Relaxed structures: MgZn4O5

One point defect at a time was put into MgZn4O5: O vacancy (site 1 of 5); Zn vacancy (site 2 of 4). The perfect cell has 30 atoms. Its lattice was held, and the atoms relaxed.

A neutral O vacancy (site 1 of 5) in MgZn4O5 (R3m), 30-atom cell, relaxed in PBEsol (VASP):
29
Lattice="0 5.591 0 4.8419 2.7955 0 -1.614 -0.9318 -13.1312" pbc="T T T"
O 0.011 1.87 -11.224
O 3.216 1.872 -11.225
O 1.615 4.645 -11.225
Zn -0.007 3.731 -10.526
Zn 3.235 3.731 -10.52
Zn 1.614 6.514 -10.526
O -0.002 3.728 -8.559
O 3.23 3.728 -8.551
O 1.614 6.521 -8.559
Zn 1.611 2.794 -7.878
Zn 0.003 5.589 -7.872
Zn 3.228 5.594 -7.872
O 1.603 2.789 -5.905
O 0.012 5.585 -5.9
O 3.229 5.605 -5.9
Zn -0.016 1.854 -5.221
Zn 3.228 1.885 -5.22
Zn 1.632 4.649 -5.22
O -0.037 1.842 -3.246
O 3.227 1.907 -3.245
O 1.651 4.637 -3.245
Zn 1.614 0.932 -2.652
Zn 0 3.727 -2.652
Zn 3.228 3.727 -2.338
O 1.614 0.931 -0.652
O 0 3.727 -0.652
Mg 1.602 2.789 -0.066
Mg 0.01 5.585 -0.066
Mg 3.228 5.603 -0.066

A neutral Zn vacancy (site 2 of 4) in MgZn4O5 (R3m), 30-atom cell, spin-polarized, relaxed in PBEsol (VASP):
29
Lattice="0 5.591 0 4.8419 2.7955 0 -1.614 -0.9318 -13.1312" pbc="T T T"
O 0.002 1.863 -11.183
O 3.227 1.863 -11.188
O 1.614 4.661 -11.183
Zn 1.616 0.933 -10.512
Zn -0.002 3.728 -10.518
Zn 3.228 3.726 -10.518
O -0.009 3.732 -8.551
O 3.228 3.717 -8.551
O 1.623 0.937 -8.547
Zn -0.012 -0.007 -7.855
Zn 1.625 2.79 -7.856
Zn 3.229 5.603 -7.856
O 0.207 0.119 -5.962
O 1.406 2.916 -5.962
O 3.228 5.351 -5.962
Zn 0 1.863 -5.216
Zn 1.614 4.659 -5.216
O 0.001 1.863 -3.258
O 1.614 4.66 -3.258
O 3.229 1.864 -3.124
Zn 1.634 0.943 -2.624
Zn -0.019 3.738 -2.625
Zn 3.228 3.706 -2.625
O 1.605 0.927 -0.636
O 0.01 3.721 -0.636
O 3.227 3.739 -0.636
Mg 1.62 2.792 -0.036
Mg 4.836 2.792 -0.04
Mg 3.228 5.598 -0.036
